Crystal record: PtTi2S3Se3 (P3m1)

PtTi2S3Se3 was modelled from HfZr2S3Se3 (P3m1; itself made from ZrS2 by substitution) by replacing Hf by Pt, then replacing Zr by Ti.

How was it computed?
r2SCAN+rVV10: meta-GGA DFT (our DFT code), gave the structure
HSE06: hybrid DFT (VASP), at the r2SCAN+rVV10 geometry
rVV10: plane-wave DFT (our DFT code), relaxed for itself

Computing times, on virtual CPUs of a shared AMD EPYC server
Method | k-points | One run
r2SCAN+rVV10 (our DFT code) | 10×10×2 | 66 s on 1 CPU
rVV10 (our DFT code) | 10×10×2 | 41 s on 1 CPU
r2SCAN (VASP) | 10×10×2 | not given
SCAN+rVV10 (VASP) | 10×10×2 | not given
HSE06 (VASP) | 10×10×2 | not given
One run is the wall time to compute the 9-atom cell from scratch, at fixed geometry with those k-points, plus any analysis of its bands, orbitals and charges, which differs between methods. HSE06 (VASP) takes its exact exchange from every second k-point along each axis.

Spin-orbit coupling is left out of the properties listed below, though the crystal holds Pt. The formation energy's elemental references include the S8 molecule. The density of states is a broadened average over interpolated bands, and can be 20% or more from the value at the Fermi level itself.

Where are the atoms?
The crystal is trigonal, P3m1 (No. 156), with a = 3.532 Å, c = 17.319 Å. Its sites are S 1c (2/3, 1/3, 0.5882), 1b (1/3, 2/3, 0.4233), 1c (2/3, 1/3, 0.9130); Se 1c (2/3, 1/3, 0.2571), 1b (1/3, 2/3, 0.0794), 1b (1/3, 2/3, 0.7412); Ti 1a (0, 0, 0.9892), 1a (0, 0, 0.3479); Pt 1a (0, 0, 0.6607).

What does the calculation predict?
Property | Method and value
Band gap (eV) | r2SCAN+rVV10 gives 0.05, HSE06 gives 0.44, rVV10 gives 0.00
Formation energy (eV/atom) | r2SCAN+rVV10 gives −1.118, rVV10 gives −0.963
Volume per atom (Å³) | r2SCAN+rVV10 gives 20.79, rVV10 gives 21.21
Bulk modulus (GPa) | rVV10 gives 41
Density of states at E_F (states/eV per atom) | rVV10 gives 0.24
Shear modulus (GPa) | rVV10 gives 24

Local-orbital LDA in the program SIESTA disagrees on the volume per atom, giving 19.07 Å³.

What is known of its stability?
At 0 K, r2SCAN+rVV10 finds no imaginary vibration at the zone centre.